Crystal record: CrTi2NbN4 (C2/m)

The starting structure is that of TiN (Fm-3m), with 1/4 of the Ti replaced by Cr and 1/4 of the Ti replaced by Nb in one ordered arrangement.

The geometry is from PBEsol (VASP, 520 eV cutoff) under symmetry constraints. Single-point runs followed with r2SCAN (Quantum ESPRESSO) and OFR2 (VASP). Values from the machine-learned potential MACE-MPA-0 follow a separate relaxation.

Computing times, on virtual CPUs of a shared Intel Xeon server
Method | k-points | One run
PBEsol (VASP) | 14×14×8 | not given
r2SCAN (Quantum ESPRESSO) | 14×14×8 | 57 min on 16 CPUs
OFR2 (VASP) | 14×14×8 | not given
MACE-MPA-0 | n/a | under 1 s on 1 CPU
PBEsol+DMFT (w2dynamics) | 12×8×12 | not given
One run is the wall time to compute the 8-atom cell from scratch, at fixed geometry with those k-points, plus any analysis of its bands, orbitals and charges, which differs between methods. DMFT's k-points and times are for primitive cells, which can have fewer atoms, and one run covers its bands and all the iterations of its loop.

OFR2 is an orbital-free form of r2SCAN, made for metals, which takes the density's Laplacian in place of the kinetic energy density. The density of states is a broadened average over interpolated bands, and can be 20% or more from the value at the Fermi level itself. The spins were started parallel, and another order may lie lower.

The crystal is monoclinic (C2/m). Its primitive cell in fractional coordinates:
a, b, c = 5.169, 5.169, 5.133 Å; α, β, γ = 99.41°, 99.41°, 33.71°
N 0.1235 0.1235 0.3806
N 0.6292 0.6292 0.8695
N 0.3708 0.3708 0.1305
N 0.8765 0.8765 0.6194
Ti 0.2427 0.2427 0.7402
Ti 0.7573 0.7573 0.2598
Cr 0.5 0.5 0.5
Nb 0 0 0

At 0 K, MACE-MPA-0 finds it unstable, with imaginary vibration in a supercell of 64 atoms (down to 25i cm⁻¹).

Property | Method and value
Formation energy (eV/atom) | PBEsol gives −1.404, MACE-MPA-0 gives −1.231
Spin moment per atom (μB) | PBEsol gives 0.10, r2SCAN gives 0.26, OFR2 gives 0.16
Volume per atom (Å³) | PBEsol gives 9.37, MACE-MPA-0 gives 9.62
Bulk modulus (GPa) | MACE-MPA-0 gives 231
Density of states at E_F (states/eV per atom) | PBEsol gives 0.52, r2SCAN gives 0.52, OFR2 gives 0.62

It has no band gap in PBEsol, and the states at the Fermi level are mainly Ti d and Cr d. Dynamical mean-field theory (PBEsol+DMFT in w2dynamics; U = 5.7 eV and J = 0.7 eV on Cr d; U = 3.1 eV and J = 0.48 eV on Nb d; U = 4.6 eV and J = 0.57 eV on Ti d; a static U of 6 eV on N p) describes the paramagnet at 600 K. Such results depend on U and J, and some true Mott insulators stay metals. The paramagnet is a Fermi liquid. It has a mass enhancement of 1.7 and unscreened d moments of up to 0.8 μB.